Relaxed structures: MoReS3Te

In MoReS3Te, every Mo atom was replaced by V or W. Each began in the structure of MoReS3Te, and the atoms and the lattice relaxed within its symmetry.

VReS3Te (P3m1), held on the lattice of MoReS3Te, spin-polarized, relaxed in PBE+D3(BJ) (VASP):
{"group": "P3m1", "cell": {"a": 3.288, "c": 12.214}, "sites": [["Re", "1b", "1/3", "2/3", 0.2594], ["S", "1a", 0, 0, 0.1401], ["S", "1a", 0, 0, 0.379], ["S", "1b", "1/3", "2/3", 0.6152], ["Te", "1b", "1/3", "2/3", 0.8808], ["V", "1a", 0, 0, 0.7256]]}
